Relaxed structures: BaFeCoAs2

Biaxial strain was applied to BaFeCoAs2 in the (001) plane. Positive strain is tensile. The atoms and the rest of the lattice relaxed, so that the only stress is the imposed one.

BaFeCoAs2 (I-4m2), relaxed in PBE (VASP):
{"group": "I-4m2", "cell": {"a": 3.921, "c": 12.907}, "sites": [["As", "4e", 0, 0, 0.3467], ["Ba", "2a", 0, 0, 0], ["Co", "2c", 0, 0.5, 0.25], ["Fe", "2d", 0, 0.5, 0.75]]}

BaFeCoAs2 (I-4m2), -2% biaxial strain in the (001) plane, relaxed in PBE (VASP):
{"group": "I-4m2", "cell": {"a": 3.843, "c": 13.182}, "sites": [["As", "4e", 0, 0, 0.3474], ["Ba", "2a", 0, 0, 0], ["Co", "2c", 0, 0.5, 0.25], ["Fe", "2d", 0, 0.5, 0.75]]}

BaFeCoAs2 (I-4m2), -1% biaxial strain in the (001) plane, relaxed in PBE (VASP):
{"group": "I-4m2", "cell": {"a": 3.882, "c": 13.042}, "sites": [["As", "4e", 0, 0, 0.3471], ["Ba", "2a", 0, 0, 0], ["Co", "2c", 0, 0.5, 0.25], ["Fe", "2d", 0, 0.5, 0.75]]}

BaFeCoAs2 (I-4m2), +1% biaxial strain in the (001) plane, relaxed in PBE (VASP):
{"group": "I-4m2", "cell": {"a": 3.961, "c": 12.766}, "sites": [["As", "4e", 0, 0, 0.3465], ["Ba", "2a", 0, 0, 0], ["Co", "2c", 0, 0.5, 0.25], ["Fe", "2d", 0, 0.5, 0.75]]}

BaFeCoAs2 (I-4m2), +2% biaxial strain in the (001) plane, relaxed in PBE (VASP):
{"group": "I-4m2", "cell": {"a": 4.0, "c": 12.637}, "sites": [["As", "4e", 0, 0, 0.3461], ["Ba", "2a", 0, 0, 0], ["Co", "2c", 0, 0.5, 0.25], ["Fe", "2d", 0, 0.5, 0.75]]}

BaFeCoAs2 (I-4m2), +2% biaxial strain in the (001) plane, other dimensions held, relaxed in PBE (VASP):
{"group": "I-4m2", "cell": {"a": 4.0, "c": 12.907}, "sites": [["As", "4e", 0, 0, 0.3449], ["Ba", "2a", 0, 0, 0], ["Co", "2c", 0, 0.5, 0.25], ["Fe", "2d", 0, 0.5, 0.75]]}
